Orthorhombic TiTaO4 from first principles

TiTaO4 was derived from TiNbO4 (Pmn21; itself made from NbO2 by substitution) by replacing Nb by Ta.

How was it computed?
Structure relaxed by PBEsol in the program VASP. Relaxed separately: the machine-learned potential SevenNet-l3i5.

Computing times, on virtual CPUs of a shared server
Method | k-points | One run
PBEsol (VASP) | 10×3×6 | 2.6 min on 8 CPUs
SevenNet-l3i5 | n/a | 1.3 s on 1 CPU
One run is the wall time to compute the 12-atom cell from scratch, at fixed geometry with those k-points, plus any analysis of its bands, orbitals and charges, which differs between methods.

The density of states is a broadened average over interpolated bands, and can be 20% or more from the value at the Fermi level itself. PBEsol often misses the gap of magnetic compounds like this one. The spins were started parallel, and another order may lie lower.

What does the calculation predict?
Property | PBEsol | SevenNet-l3i5
Formation energy (eV/atom) | −2.950 | −2.844
Spin moment per atom (μB) | 0.06 | n/a
Volume per atom (Å³) | 11.09 | 11.55
Bulk modulus (GPa) | n/a | 163
Density of states within 0.4 eV of E_F (states/eV per atom) | 0.45 | n/a

It has no band gap in PBEsol, and the states at the Fermi level are mainly Ti d and Ta d.

What has been measured?
A sample of this composition has been made, with a cell that fits P42/mnm (quoted by Hiroi, 2015).

What is known of its stability?
At 0 K, SevenNet-l3i5 finds no imaginary vibration in a supercell of 48 atoms.

Where are the atoms?
The crystal is orthorhombic (Pmn21). Its primitive cell in POSCAR format:
TiTaO4
1.0
0 0 2.9668
9.487 0 0
0 4.7287 0
O Ti Ta
8 2 2
Direct
0 0.2287 0.2916
0.5 0.2787 0.8
0 0.024 0.7111
0.5 0.976 0.2111
0 0.7213 0.3
0.5 0.7713 0.7916
0 0.5261 0.6908
0.5 0.4739 0.1908
0.5 0.6145 0.4974
0 0.3855 0.9974
0.5 0.1346 0.5091
0 0.8654 0.0091